Relaxed structures: Si2GeSn

Films of Si2GeSn with (11-20) faces were cut to different thicknesses. Hydrogen caps every broken bond. The in-plane lattice was held at the bulk's, and all atoms relaxed.

Si2GeSn (P3m1), relaxed in r2SCAN (VASP):
{"group": "P3m1", "cell": {"a": 4.07, "c": 6.741}, "sites": [["Ge", "1a", 0, 0, 0.9544], ["Si", "1b", "1/3", "2/3", 0.0673], ["Si", "1b", "1/3", "2/3", 0.4176], ["Sn", "1a", 0, 0, 0.5607]]}

The (11-20) surface of Si2GeSn (P3m1), 4.1 Å film, hydrogen-capped, relaxed in r2SCAN (VASP):
16
Lattice="6.7413 0 0 0 7.0487 0 0 0 17.8639" pbc="T T F"
H 3.408 4.445 6.487
H 3.482 0.392 6.699
H 0.095 0.6 6.736
H 6.533 4.138 6.769
Si 3.936 1.17 7.886
Sn 2.964 3.548 7.883
Si 6.284 1.211 7.979
Ge 0.342 3.464 8.039
Ge 0.342 6.988 9.825
Si 6.284 4.735 9.885
Sn 2.964 0.023 9.981
Si 3.936 4.695 9.977
H 6.533 0.614 11.095
H 0.095 4.124 11.128
H 3.482 3.916 11.165
H 3.408 0.921 11.377

The (11-20) surface of Si2GeSn (P3m1), 4.1 Å film, hydrogen-capped, relaxed in PBE (GPAW):
16
Lattice="6.7955 0 0 0 7.1253 0 0 0 17.8639" pbc="T T F"
H 3.441 4.474 6.458
H 3.513 0.406 6.69
H 0.083 0.607 6.721
H 6.585 4.182 6.729
Si 3.968 1.19 7.891
Sn 2.992 3.584 7.872
Si 6.329 1.228 7.977
Ge 0.349 3.502 8.026
Ge 0.349 7.065 9.838
Si 6.329 4.791 9.886
Sn 2.992 0.021 9.992
Si 3.968 4.753 9.972
H 6.585 0.619 11.135
H 0.083 4.17 11.143
H 3.513 3.968 11.174
H 3.441 0.912 11.406

The (11-20) surface of Si2GeSn (P3m1), 6.2 Å film, hydrogen-capped, relaxed in r2SCAN (VASP):
20
Lattice="6.7413 0 0 0 7.0487 0 0 0 19.9209" pbc="T T F"
H 3.368 4.46 6.461
H 3.533 0.38 6.661
H 0.134 0.594 6.827
H 6.499 4.121 6.797
Si 3.937 1.168 7.86
Sn 2.956 3.543 7.857
Si 6.285 1.209 8.051
Ge 0.33 3.483 8.078
Sn 2.969 0.025 9.96
Si 3.917 4.685 9.96
Si 6.276 4.729 9.96
Ge 0.319 7.026 9.96
Ge 0.33 3.483 11.843
Si 6.285 1.209 11.869
Si 3.937 1.168 12.061
Sn 2.956 3.543 12.064
H 0.134 0.594 13.094
H 6.499 4.121 13.124
H 3.533 0.38 13.26
H 3.368 4.46 13.46

The (11-20) surface of Si2GeSn (P3m1), 6.2 Å film, hydrogen-capped, relaxed in PBE (GPAW):
20
Lattice="6.7955 0 0 0 7.1253 0 0 0 19.9209" pbc="T T F"
H 3.406 4.495 6.433
H 3.559 0.398 6.634
H 0.124 0.601 6.793
H 6.551 4.17 6.753
Si 3.969 1.186 7.85
Sn 2.985 3.58 7.843
Si 6.331 1.223 8.033
Ge 0.336 3.518 8.057
Sn 2.999 0.021 9.96
Si 3.947 4.737 9.96
Si 6.323 4.777 9.96
Ge 0.322 7.099 9.96
Si 6.331 1.223 11.888
Ge 0.336 3.518 11.864
Si 3.969 1.186 12.071
Sn 2.985 3.58 12.078
H 0.124 0.601 13.128
H 6.551 4.17 13.168
H 3.559 0.398 13.287
H 3.406 4.495 13.488

The (11-20) surface of Si2GeSn (P3m1), 8.2 Å film, hydrogen-capped, relaxed in r2SCAN (VASP):
24
Lattice="6.7413 0 0 0 7.0487 0 0 0 21.9779" pbc="T T F"
H 3.331 4.455 6.427
H 3.564 0.374 6.64
H 0.159 0.594 6.875
H 6.473 4.132 6.862
Si 3.941 1.169 7.843
Sn 2.956 3.54 7.835
Si 6.285 1.21 8.088
Ge 0.336 3.482 8.125
Sn 2.966 0.021 9.94
Si 3.92 4.686 9.934
Si 6.283 4.717 10.019
Ge 0.31 7.035 10.01
Si 3.92 1.162 12.044
Si 6.283 1.193 11.959
Ge 0.31 3.511 11.967
Sn 2.966 3.545 12.038
Si 6.285 4.735 13.89
Ge 0.336 7.006 13.853
Sn 2.956 0.015 14.143
Si 3.941 4.693 14.135
H 6.473 0.608 15.116
H 0.159 4.118 15.103
H 3.564 3.898 15.338
H 3.331 0.93 15.551

The (11-20) surface of Si2GeSn (P3m1), 8.2 Å film, hydrogen-capped, relaxed in PBE (GPAW):
24
Lattice="6.7955 0 0 0 7.1253 0 0 0 21.9779" pbc="T T F"
H 3.371 4.489 6.385
H 3.588 0.389 6.609
H 0.148 0.599 6.833
H 6.526 4.179 6.805
Si 3.972 1.188 7.826
Sn 2.986 3.577 7.808
Si 6.33 1.225 8.06
Ge 0.342 3.517 8.092
Sn 2.996 0.02 9.936
Si 3.951 4.739 9.922
Si 6.329 4.766 10.006
Ge 0.312 7.11 10.001
Si 6.329 1.203 11.972
Ge 0.312 3.547 11.976
Sn 2.996 3.583 12.042
Si 3.951 1.176 12.056
Si 6.33 4.788 13.918
Ge 0.342 7.08 13.886
Sn 2.986 0.014 14.17
Si 3.972 4.751 14.152
H 0.148 4.162 15.145
H 6.526 0.616 15.173
H 3.588 3.952 15.369
H 3.371 0.927 15.593
